Relaxed structures: Sn2Ge3

In Sn2Ge3, one Sn atom in 12 (next to 4 Ge) was replaced by In, Pb or Bi. All runs used one cell of 30 atoms, in which the atoms and the lattice relaxed.

Sn2Ge3 (C2/c), relaxed in r2SCAN:
{"group": "C2/c", "cell": {"a": 6.031, "b": 30.375, "c": 4.26, "beta": 134.92}, "sites": [["Ge", "4e", 0, 0.0803, 0.75], ["Ge", "4e", 0, 0.1251, 0.25], ["Ge", "4e", 0, 0.2723, 0.75], ["Sn", "4e", 0, 0.3237, 0.25], ["Sn", "4e", 0, 0.4707, 0.75]]}

Sn2Ge3 (C2/c), relaxed in PBEsol:
{"group": "C2/c", "cell": {"a": 6.02, "b": 30.321, "c": 4.249, "beta": 134.89}, "sites": [["Ge", "4e", 0, 0.0804, 0.25], ["Ge", "4e", 0, 0.1251, 0.75], ["Ge", "4e", 0, 0.2722, 0.25], ["Sn", "4e", 0, 0.3237, 0.75], ["Sn", "4e", 0, 0.4707, 0.25]]}

Sn2Ge3 (started in C2/c), relaxed in r2SCAN+rVV10:
{"group": "Imma", "cell": {"a": 4.24, "b": 4.253, "c": 30.25}, "sites": [["Ge", "4e", 0, 0.25, 0.0222], ["Ge", "4e", 0, 0.25, 0.6249], ["Ge", "4e", 0, 0.25, 0.8304], ["Sn", "4e", 0, 0.25, 0.2207], ["Sn", "4e", 0, 0.25, 0.4263]]}

In substituting for Sn (next to 4 Ge) in Sn2Ge3 (C2/c), 1 in 12, relaxed in r2SCAN:
30
Lattice="4.2671 4.2384 0 4.2693 -8.4791 0 -2.1335 -2.1192 -15.2543" pbc="T T T"
Sn 4.269 -7.419 -14.36
Sn -0.003 -3.171 -14.354
Sn 4.272 -3.189 -14.354
Ge 2.14 -7.424 -12.8
Ge 2.134 -3.18 -12.802
Ge 2.129 1.065 -12.8
Ge 2.14 -5.302 -11.436
Ge 6.403 -5.3 -11.429
Ge 2.129 -1.057 -11.436
Sn 4.271 -5.295 -9.869
Sn -0.002 -1.065 -9.869
Sn 4.268 -1.061 -9.886
Ge 4.269 -7.419 -8.296
Ge -0.008 -3.193 -8.29
Ge 4.277 -3.167 -8.29
Ge 2.134 -3.18 -6.946
Ge 6.408 -3.201 -6.949
Ge 2.128 1.08 -6.949
Sn 2.147 -5.314 -5.376
In 6.403 -5.3 -5.373
Sn 2.122 -1.046 -5.376
Ge 4.286 -5.306 -3.826
Ge -0.017 -1.054 -3.826
Ge 4.268 -1.061 -3.826
Ge 4.269 -7.419 -2.459
Ge 4.252 -3.19 -2.464
Ge 4.284 1.069 -2.464
Sn 2.134 -3.18 -0.886
Sn 6.395 -3.185 -0.909
Sn 2.141 1.064 -0.909

In substituting for Sn (next to 4 Ge) in Sn2Ge3 (C2/c), 1 in 12, relaxed in PBEsol:
30
Lattice="4.2586 4.2277 0 4.2609 -8.4577 0 -2.1293 -2.1138 -15.2228" pbc="T T T"
Sn 4.261 -7.401 -14.331
Sn -0.004 -3.161 -14.323
Sn 4.264 -3.182 -14.323
Ge 2.137 -7.406 -12.773
Ge 2.13 -3.172 -12.775
Ge 2.123 1.063 -12.773
Ge 2.136 -5.289 -11.413
Ge 6.39 -5.287 -11.405
Ge 2.125 -1.054 -11.413
Sn 4.26 -1.058 -9.867
Sn 4.262 -5.281 -9.848
Sn -0.002 -1.063 -9.848
Ge 4.261 -7.401 -8.277
Ge -0.008 -3.186 -8.271
Ge 4.268 -3.158 -8.271
Ge 2.13 -3.172 -6.931
Ge 6.395 -3.197 -6.934
Ge 2.124 1.081 -6.934
Sn 2.142 -5.301 -5.365
In 6.39 -5.287 -5.361
Sn 2.118 -1.042 -5.365
Ge 4.28 -5.293 -3.82
Ge -0.02 -1.051 -3.82
Ge 4.26 -1.058 -3.818
Ge 4.261 -7.401 -2.455
Ge 4.242 -3.182 -2.461
Ge 4.277 1.066 -2.461
Sn 2.13 -3.172 -0.883
Sn 6.382 -3.177 -0.91
Sn 2.137 1.061 -0.91

In substituting for Sn (next to 4 Ge) in Sn2Ge3 (C2/c), 1 in 12, relaxed in r2SCAN+rVV10:
30
Lattice="4.249 4.2184 0 4.2506 -8.4384 0 -2.1245 -2.1092 -15.1929" pbc="T T T"
Sn 4.25 -7.384 -14.301
Sn -0.004 -3.154 -14.295
Sn 4.254 -3.175 -14.295
Ge 2.131 -7.39 -12.748
Ge 2.125 -3.164 -12.75
Ge 2.119 1.061 -12.748
Ge 2.13 -5.277 -11.39
Ge 6.375 -5.274 -11.383
Ge 2.12 -1.052 -11.39
Sn 4.252 -5.269 -9.829
Sn -0.002 -1.06 -9.829
Sn 4.25 -1.055 -9.847
Ge 4.25 -7.384 -8.261
Ge -0.008 -3.178 -8.255
Ge 4.258 -3.151 -8.255
Ge 2.125 -3.164 -6.918
Ge 6.38 -3.188 -6.922
Ge 2.119 1.077 -6.922
Sn 2.137 -5.29 -5.356
Sn 2.113 -1.039 -5.356
In 6.375 -5.274 -5.349
Ge 4.267 -5.28 -3.811
Ge 4.25 -1.055 -3.812
Ge -0.017 -1.049 -3.811
Ge 4.25 -7.384 -2.451
Ge 4.232 -3.174 -2.456
Ge 4.267 1.064 -2.456
Sn 2.125 -3.164 -0.883
Sn 6.367 -3.17 -0.908
Sn 2.132 1.06 -0.908

Pb substituting for Sn (next to 4 Ge) in Sn2Ge3 (C2/c), 1 in 12, relaxed in r2SCAN:
30
Lattice="4.2783 4.2682 0 4.279 -8.537 0 -2.1392 -2.1341 -15.2286" pbc="T T T"
Sn 4.279 -7.47 -14.331
Sn -0.002 -3.197 -14.332
Sn 4.281 -3.206 -14.332
Ge 2.142 -7.473 -12.782
Ge 2.139 -3.201 -12.783
Ge 2.137 1.07 -12.782
Ge 2.143 -5.338 -11.425
Ge 6.418 -5.336 -11.424
Ge 2.136 -1.065 -11.425
Sn 4.283 -5.33 -9.868
Sn -0.004 -1.073 -9.868
Sn 4.279 -1.067 -9.875
Ge 4.279 -7.47 -8.319
Ge 0.008 -3.209 -8.306
Ge 4.271 -3.193 -8.306
Ge 6.419 -3.164 -6.973
Ge 2.139 1.029 -6.973
Ge 2.139 -3.201 -6.935
Sn 2.135 -5.332 -5.371
Pb 6.418 -5.336 -5.37
Sn 2.144 -1.071 -5.371
Ge 4.24 -5.337 -3.772
Ge 0.039 -1.066 -3.772
Ge 4.279 -1.067 -3.811
Ge 4.279 -7.47 -2.42
Ge 4.269 -3.194 -2.434
Ge 4.288 1.059 -2.434
Sn 2.139 -3.201 -0.872
Sn 6.41 -3.207 -0.882
Sn 2.147 1.072 -0.882

Pb substituting for Sn (next to 4 Ge) in Sn2Ge3 (C2/c), 1 in 12, relaxed in PBEsol:
30
Lattice="4.2728 4.2576 0 4.2728 -8.5152 0 -2.1364 -2.1288 -15.2025" pbc="T T T"
Sn 4.273 -7.451 -14.305
Sn -0.003 -3.188 -14.305
Sn 4.275 -3.198 -14.305
Ge 2.139 -7.454 -12.758
Ge 2.136 -3.193 -12.759
Ge 2.134 1.067 -12.758
Ge 2.14 -5.324 -11.406
Ge 6.409 -5.322 -11.405
Ge 2.133 -1.062 -11.406
Sn 4.277 -5.315 -9.851
Sn -0.004 -1.071 -9.851
Sn 4.273 -1.064 -9.859
Ge 4.273 -7.451 -8.302
Ge 0.008 -3.202 -8.289
Ge 4.264 -3.185 -8.289
Ge 6.41 -3.156 -6.965
Ge 2.136 1.027 -6.965
Ge 2.136 -3.193 -6.926
Sn 2.132 -5.319 -5.362
Pb 6.409 -5.322 -5.361
Sn 2.14 -1.068 -5.362
Ge 4.234 -5.323 -3.766
Ge 0.038 -1.063 -3.766
Ge 4.273 -1.064 -3.805
Ge 4.273 -7.451 -2.417
Ge 4.263 -3.185 -2.432
Ge 4.283 1.056 -2.432
Sn 2.136 -3.193 -0.872
Sn 6.4 -3.198 -0.882
Sn 2.145 1.069 -0.882

Pb substituting for Sn (next to 4 Ge) in Sn2Ge3 (C2/c), 1 in 12, relaxed in r2SCAN+rVV10:
30
Lattice="4.26 4.2485 0 4.2604 -8.4975 0 -2.13 -2.1243 -15.1653" pbc="T T T"
Sn 4.26 -7.435 -14.271
Sn -0.002 -3.182 -14.271
Sn 4.263 -3.191 -14.271
Ge 2.133 -7.438 -12.727
Ge 2.13 -3.187 -12.728
Ge 2.127 1.065 -12.727
Ge 2.133 -5.313 -11.378
Ge 6.39 -5.311 -11.377
Ge 2.127 -1.06 -11.378
Sn 4.264 -5.305 -9.826
Sn -0.004 -1.068 -9.826
Sn 4.26 -1.062 -9.834
Ge 4.26 -7.435 -8.283
Ge 0.008 -3.194 -8.27
Ge 4.252 -3.179 -8.27
Ge 2.13 -3.187 -6.907
Ge 6.391 -3.15 -6.945
Ge 2.129 1.025 -6.945
Sn 2.127 -5.308 -5.349
Pb 6.39 -5.311 -5.348
Sn 2.134 -1.065 -5.349
Ge 4.222 -5.312 -3.757
Ge 0.038 -1.061 -3.757
Ge 4.26 -1.062 -3.796
Ge 4.26 -7.435 -2.411
Ge 4.251 -3.179 -2.427
Ge 4.27 1.054 -2.427
Sn 2.13 -3.187 -0.87
Sn 6.382 -3.192 -0.88
Sn 2.138 1.067 -0.88

Bi substituting for Sn (next to 4 Ge) in Sn2Ge3 (C2/c), 1 in 12, relaxed in r2SCAN:
30
Lattice="4.2906 4.2943 0 4.2909 -8.5891 0 -2.1453 -2.1472 -15.2344" pbc="T T T"
Sn 4.291 -7.516 -14.333
Sn -0.002 -3.222 -14.334
Sn 4.293 -3.22 -14.334
Ge 2.146 -7.514 -12.782
Ge 2.145 -3.221 -12.784
Ge 2.145 1.073 -12.782
Ge 2.145 -5.369 -11.436
Ge 6.436 -5.368 -11.439
Ge 2.145 -1.073 -11.436
Sn 4.292 -5.361 -9.885
Sn -0.001 -1.081 -9.885
Sn 4.291 -1.074 -9.881
Ge 4.291 -7.516 -8.34
Ge 0.023 -3.221 -8.323
Ge 4.267 -3.221 -8.323
Ge 6.43 -3.147 -7.013
Ge 2.151 1 -7.013
Ge 2.145 -3.221 -6.949
Sn 2.13 -5.354 -5.374
Bi 6.436 -5.368 -5.374
Sn 2.16 -1.088 -5.374
Ge 4.291 -1.074 -3.796
Ge 4.217 -5.363 -3.733
Ge 0.074 -1.079 -3.733
Ge 4.291 -7.516 -2.409
Ge 4.29 -3.197 -2.426
Ge 4.291 1.05 -2.426
Sn 2.145 -3.221 -0.87
Sn 6.429 -3.222 -0.865
Sn 2.153 1.074 -0.865

Bi substituting for Sn (next to 4 Ge) in Sn2Ge3 (C2/c), 1 in 12, relaxed in PBEsol:
30
Lattice="4.2826 4.2827 0 4.2831 -8.566 0 -2.1413 -2.1414 -15.1948" pbc="T T T"
Sn 4.283 -7.495 -14.294
Sn -0.002 -3.214 -14.297
Sn 4.285 -3.211 -14.297
Ge 2.141 -7.493 -12.748
Ge 2.141 -3.212 -12.75
Ge 2.142 1.069 -12.748
Ge 2.141 -5.354 -11.407
Ge 6.424 -5.354 -11.411
Ge 2.142 -1.071 -11.407
Sn 4.284 -5.347 -9.86
Sn -0.001 -1.077 -9.86
Sn 4.283 -1.071 -9.854
Ge 4.283 -7.495 -8.316
Ge 0.024 -3.211 -8.3
Ge 4.259 -3.213 -8.3
Ge 6.418 -3.139 -6.996
Ge 2.148 0.997 -6.996
Ge 2.141 -3.212 -6.934
Bi 6.424 -5.354 -5.359
Sn 2.127 -5.339 -5.36
Sn 2.156 -1.085 -5.36
Ge 4.283 -1.071 -3.786
Ge 4.209 -5.348 -3.723
Ge 0.074 -1.076 -3.723
Ge 4.283 -7.495 -2.403
Ge 4.284 -3.189 -2.42
Ge 4.282 1.047 -2.42
Sn 2.141 -3.212 -0.87
Sn 6.418 -3.213 -0.863
Sn 2.148 1.071 -0.863

Bi substituting for Sn (next to 4 Ge) in Sn2Ge3 (C2/c), 1 in 12, relaxed in r2SCAN+rVV10:
30
Lattice="4.2723 4.2763 0 4.2723 -8.5526 0 -2.1361 -2.1381 -15.1599" pbc="T T T"
Sn 4.272 -7.484 -14.262
Sn -0.002 -3.209 -14.263
Sn 4.274 -3.206 -14.263
Ge 2.137 -7.482 -12.718
Ge 2.136 -3.207 -12.72
Ge 2.136 1.068 -12.718
Ge 2.136 -5.346 -11.381
Ge 6.408 -5.345 -11.383
Ge 2.136 -1.069 -11.381
Sn 4.273 -5.338 -9.836
Sn -0.001 -1.076 -9.836
Sn 4.272 -1.069 -9.831
Ge 4.272 -7.484 -8.297
Ge 0.023 -3.207 -8.28
Ge 4.249 -3.207 -8.28
Ge 6.403 -3.133 -6.98
Ge 2.142 0.995 -6.98
Ge 2.136 -3.207 -6.916
Sn 2.122 -5.331 -5.348
Bi 6.408 -5.345 -5.348
Sn 2.151 -1.083 -5.348
Ge 4.272 -1.069 -3.778
Ge 4.198 -5.34 -3.713
Ge 0.074 -1.074 -3.713
Ge 4.272 -7.484 -2.4
Ge 4.273 -3.183 -2.417
Ge 4.272 1.045 -2.417
Sn 2.136 -3.207 -0.868
Sn 6.401 -3.208 -0.862
Sn 2.143 1.069 -0.862
